Relaxed structures: RuCoAl4

One point defect at a time was put into RuCoAl4: Al vacancy (10-fold site); Co-on-Al antisite (10-fold site). The perfect cell has 24 atoms. Its lattice was held, and the atoms relaxed.

RuCoAl4 (R-3m), relaxed in PBEsol (VASP):
{"group": "R-3m", "cell": {"a": 4.036, "c": 19.834}, "sites": [["Al", "6c", 0, 0, 0.1281], ["Al", "6c", 0, 0, 0.3785], ["Co", "3b", 0, 0, 0.5], ["Ru", "3a", 0, 0, 0]]}

A neutral Al vacancy (10-fold site) in RuCoAl4 (R-3m), 24-atom cell, relaxed in PBEsol (VASP):
{"group": "R3m", "cell": {"a": 8.071, "c": 19.834}, "sites": [["Al", "3a", 0, 0, 0.1439], ["Al", "3a", 0, 0, 0.3743], ["Al", "3a", 0, 0, 0.6153], ["Al", "9b", 0.1683, 0.3366, 0.2108], ["Al", "9b", 0.1702, 0.3404, 0.4703], ["Al", "9b", 0.1788, 0.3577, 0.9551], ["Al", "9b", 0.1963, 0.3927, 0.7067], ["Co", "3a", 0, 0, 0.4958], ["Co", "9b", 0.1673, 0.3345, 0.8309], ["Ru", "3a", 0, 0, 0.9489], ["Ru", "9b", 0.1785, 0.357, 0.3429]]}

A neutral Co-on-Al antisite (10-fold site) in RuCoAl4 (R-3m), 24-atom cell, spin-polarized, relaxed in PBEsol (VASP):
{"group": "R3m", "cell": {"a": 8.071, "c": 19.834}, "sites": [["Al", "3a", 0, 0, 0.1294], ["Al", "3a", 0, 0, 0.3715], ["Al", "3a", 0, 0, 0.6119], ["Al", "9b", 0.0061, 0.5031, 0.8715], ["Al", "9b", 0.1684, 0.3368, 0.4629], ["Al", "9b", 0.171, 0.3421, 0.9569], ["Al", "9b", 0.1754, 0.3508, 0.715], ["Co", "3a", 0, 0, 0.4937], ["Co", "3a", 0, 0, 0.8699], ["Co", "9b", 0.0149, 0.5075, 0.503], ["Ru", "3a", 0, 0, 0.9909], ["Ru", "9b", 0.175, 0.3499, 0.3349]]}
